Relaxed structures: TiHf2NbO8

A uniaxial stress strained TiHf2NbO8 along [001]. Positive strain is tensile. Indices refer to the conventional cell of the ordered crystal (Cm). On the tetragonal axes of the simpler crystal in which Ti and Nb aren't told apart, [001] is of the type <100>. The atoms and the rest of the lattice relaxed, so that the only stress is the imposed one.

TiHf2NbO8 (Cm), relaxed in r2SCAN (VASP):
{"group": "Cm", "cell": {"a": 10.855, "b": 3.935, "c": 7.877, "beta": 111.01}, "sites": [["Hf", "2a", 0.2433, 0.5, 0.6197], ["Hf", "2a", 0.2563, 0.5, 0.1324], ["Nb", "2a", 0.0005, 0, 0.9951], ["O", "2a", 0.0379, 0.5, 0.5187], ["O", "2a", 0.0437, 0.5, 0.0196], ["O", "2a", 0.1966, 0, 0.6028], ["O", "2a", 0.203, 0, 0.1001], ["O", "2a", 0.2992, 0.5, 0.4014], ["O", "2a", 0.301, 0.5, 0.8998], ["O", "2a", 0.4587, 0.5, 0.7278], ["O", "2a", 0.4604, 0.5, 0.2304], ["Ti", "2a", 0.4994, 0.5, 0.5022]]}

TiHf2NbO8 (Cm), relaxed in PBEsol (VASP):
{"group": "Cm", "cell": {"a": 10.814, "b": 3.927, "c": 7.858, "beta": 111.05}, "sites": [["Hf", "2a", 0.2435, 0.5, 0.6198], ["Hf", "2a", 0.2561, 0.5, 0.1323], ["Nb", "2a", 0.0003, 0, 0.9953], ["O", "2a", 0.0373, 0.5, 0.5182], ["O", "2a", 0.0427, 0.5, 0.0191], ["O", "2a", 0.1967, 0, 0.603], ["O", "2a", 0.2028, 0, 0.1001], ["O", "2a", 0.2996, 0.5, 0.4016], ["O", "2a", 0.3006, 0.5, 0.8996], ["O", "2a", 0.4595, 0.5, 0.7284], ["O", "2a", 0.4611, 0.5, 0.2305], ["Ti", "2a", 0.4997, 0.5, 0.5022]]}

TiHf2NbO8 (Cm), -2.4% uniaxial strain along [001], relaxed in r2SCAN (VASP):
{"group": "Cm", "cell": {"a": 10.962, "b": 3.951, "c": 7.688, "beta": 110.27}, "sites": [["Hf", "2a", 0.2405, 0.5, 0.6191], ["Hf", "2a", 0.2536, 0.5, 0.1301], ["Nb", "2a", 0.0034, 0, 0.9969], ["O", "2a", 0.0393, 0.5, 0.5188], ["O", "2a", 0.0456, 0.5, 0.022], ["O", "2a", 0.1948, 0, 0.6013], ["O", "2a", 0.2017, 0, 0.0999], ["O", "2a", 0.3015, 0.5, 0.403], ["O", "2a", 0.303, 0.5, 0.9004], ["O", "2a", 0.4576, 0.5, 0.7276], ["O", "2a", 0.4581, 0.5, 0.2292], ["Ti", "2a", 0.001, 0, 0.5018]]}

TiHf2NbO8 (Cm), -2.4% uniaxial strain along [001], relaxed in PBEsol (VASP):
{"group": "Cm", "cell": {"a": 10.927, "b": 3.944, "c": 7.67, "beta": 110.34}, "sites": [["Hf", "2a", 0.2406, 0.5, 0.619], ["Hf", "2a", 0.2531, 0.5, 0.1298], ["Nb", "2a", 0.0035, 0, 0.9975], ["O", "2a", 0.0386, 0.5, 0.5185], ["O", "2a", 0.0445, 0.5, 0.0213], ["O", "2a", 0.1949, 0, 0.6012], ["O", "2a", 0.2016, 0, 0.0998], ["O", "2a", 0.302, 0.5, 0.4031], ["O", "2a", 0.3029, 0.5, 0.9003], ["O", "2a", 0.4581, 0.5, 0.7279], ["O", "2a", 0.4587, 0.5, 0.2293], ["Ti", "2a", 0.0016, 0, 0.5023]]}

TiHf2NbO8 (Cm), -1.2% uniaxial strain along [001], relaxed in r2SCAN (VASP):
{"group": "Cm", "cell": {"a": 10.905, "b": 3.943, "c": 7.782, "beta": 110.65}, "sites": [["Hf", "2a", 0.2419, 0.5, 0.6194], ["Hf", "2a", 0.255, 0.5, 0.1313], ["Nb", "2a", 0.0019, 0, 0.996], ["O", "2a", 0.0386, 0.5, 0.5187], ["O", "2a", 0.0447, 0.5, 0.0209], ["O", "2a", 0.1957, 0, 0.6022], ["O", "2a", 0.2024, 0, 0.0999], ["O", "2a", 0.3002, 0.5, 0.4021], ["O", "2a", 0.302, 0.5, 0.9001], ["O", "2a", 0.4581, 0.5, 0.7277], ["O", "2a", 0.4593, 0.5, 0.2298], ["Ti", "2a", 0.0002, 0, 0.502]]}

TiHf2NbO8 (Cm), -1.2% uniaxial strain along [001], relaxed in PBEsol (VASP):
{"group": "Cm", "cell": {"a": 10.867, "b": 3.936, "c": 7.764, "beta": 110.71}, "sites": [["Hf", "2a", 0.242, 0.5, 0.6193], ["Hf", "2a", 0.2546, 0.5, 0.1309], ["Nb", "2a", 0.002, 0, 0.9965], ["O", "2a", 0.0379, 0.5, 0.5181], ["O", "2a", 0.0436, 0.5, 0.0205], ["O", "2a", 0.1958, 0, 0.6021], ["O", "2a", 0.2023, 0, 0.0999], ["O", "2a", 0.3007, 0.5, 0.4023], ["O", "2a", 0.3017, 0.5, 0.8999], ["O", "2a", 0.4589, 0.5, 0.7282], ["O", "2a", 0.4599, 0.5, 0.2299], ["Ti", "2a", 0.0006, 0, 0.5023]]}

TiHf2NbO8 (Cm), +1.2% uniaxial strain along [001], relaxed in r2SCAN (VASP):
{"group": "Cm", "cell": {"a": 10.81, "b": 3.929, "c": 7.971, "beta": 111.37}, "sites": [["Hf", "2a", 0.2446, 0.5, 0.6198], ["Hf", "2a", 0.2576, 0.5, 0.1334], ["Nb", "2a", 0.4991, 0.5, 0.9943], ["O", "2a", 0.0372, 0.5, 0.5188], ["O", "2a", 0.0427, 0.5, 0.0187], ["O", "2a", 0.1975, 0, 0.6029], ["O", "2a", 0.2037, 0, 0.1005], ["O", "2a", 0.2984, 0.5, 0.4008], ["O", "2a", 0.2998, 0.5, 0.8993], ["O", "2a", 0.4594, 0.5, 0.7283], ["O", "2a", 0.4613, 0.5, 0.2306], ["Ti", "2a", 0.4986, 0.5, 0.5024]]}

TiHf2NbO8 (Cm), +1.2% uniaxial strain along [001], relaxed in PBEsol (VASP):
{"group": "Cm", "cell": {"a": 10.77, "b": 3.919, "c": 7.952, "beta": 111.42}, "sites": [["Hf", "2a", 0.2449, 0.5, 0.62], ["Hf", "2a", 0.2576, 0.5, 0.1334], ["Nb", "2a", 0.4988, 0.5, 0.9944], ["O", "2a", 0.0366, 0.5, 0.5184], ["O", "2a", 0.0417, 0.5, 0.0182], ["O", "2a", 0.1976, 0, 0.6032], ["O", "2a", 0.2034, 0, 0.1004], ["O", "2a", 0.2986, 0.5, 0.4009], ["O", "2a", 0.2993, 0.5, 0.899], ["O", "2a", 0.4604, 0.5, 0.7288], ["O", "2a", 0.4622, 0.5, 0.2308], ["Ti", "2a", 0.4988, 0.5, 0.5024]]}

TiHf2NbO8 (Cm), +2.4% uniaxial strain along [001], relaxed in r2SCAN (VASP):
{"group": "Cm", "cell": {"a": 10.772, "b": 3.922, "c": 8.066, "beta": 111.72}, "sites": [["Hf", "2a", 0.2459, 0.5, 0.62], ["Hf", "2a", 0.2588, 0.5, 0.1345], ["Nb", "2a", 0.4979, 0.5, 0.9935], ["O", "2a", 0.0366, 0.5, 0.519], ["O", "2a", 0.0417, 0.5, 0.0177], ["O", "2a", 0.1983, 0, 0.603], ["O", "2a", 0.2043, 0, 0.1011], ["O", "2a", 0.2978, 0.5, 0.4004], ["O", "2a", 0.2986, 0.5, 0.8987], ["O", "2a", 0.4601, 0.5, 0.7289], ["O", "2a", 0.4622, 0.5, 0.2305], ["Ti", "2a", 0.498, 0.5, 0.5029]]}

TiHf2NbO8 (Cm), +2.4% uniaxial strain along [001], relaxed in PBEsol (VASP):
{"group": "Cm", "cell": {"a": 10.729, "b": 3.912, "c": 8.047, "beta": 111.78}, "sites": [["Hf", "2a", 0.2462, 0.5, 0.6201], ["Hf", "2a", 0.2589, 0.5, 0.1344], ["Nb", "2a", 0.4975, 0.5, 0.9936], ["O", "2a", 0.036, 0.5, 0.5186], ["O", "2a", 0.0406, 0.5, 0.0172], ["O", "2a", 0.1985, 0, 0.6032], ["O", "2a", 0.204, 0, 0.1009], ["O", "2a", 0.2979, 0.5, 0.4003], ["O", "2a", 0.2979, 0.5, 0.8984], ["O", "2a", 0.4612, 0.5, 0.7295], ["O", "2a", 0.4633, 0.5, 0.2308], ["Ti", "2a", 0.4981, 0.5, 0.5029]]}

TiHf2NbO8 (Cm), +2.4% uniaxial strain along [001], other dimensions held, relaxed in r2SCAN (VASP):
{"group": "Cm", "cell": {"a": 10.887, "b": 3.936, "c": 8.066, "beta": 111.46}, "sites": [["Hf", "2a", 0.2457, 0.5, 0.62], ["Hf", "2a", 0.2583, 0.5, 0.1342], ["Nb", "2a", 0.498, 0.5, 0.9935], ["O", "2a", 0.0385, 0.5, 0.52], ["O", "2a", 0.0427, 0.5, 0.0182], ["O", "2a", 0.1974, 0, 0.602], ["O", "2a", 0.2028, 0, 0.1008], ["O", "2a", 0.2993, 0.5, 0.4012], ["O", "2a", 0.3002, 0.5, 0.8994], ["O", "2a", 0.4588, 0.5, 0.7284], ["O", "2a", 0.46, 0.5, 0.2291], ["Ti", "2a", 0.4983, 0.5, 0.5031]]}

TiHf2NbO8 (Cm), +2.4% uniaxial strain along [001], other dimensions held, relaxed in PBEsol (VASP):
{"group": "Cm", "cell": {"a": 10.848, "b": 3.927, "c": 8.047, "beta": 111.51}, "sites": [["Hf", "2a", 0.246, 0.5, 0.6201], ["Hf", "2a", 0.2583, 0.5, 0.1341], ["Nb", "2a", 0.4977, 0.5, 0.9938], ["O", "2a", 0.038, 0.5, 0.5197], ["O", "2a", 0.0418, 0.5, 0.0178], ["O", "2a", 0.1975, 0, 0.602], ["O", "2a", 0.2025, 0, 0.1007], ["O", "2a", 0.2994, 0.5, 0.4012], ["O", "2a", 0.2997, 0.5, 0.8991], ["O", "2a", 0.4599, 0.5, 0.7291], ["O", "2a", 0.4608, 0.5, 0.2292], ["Ti", "2a", 0.4985, 0.5, 0.5033]]}
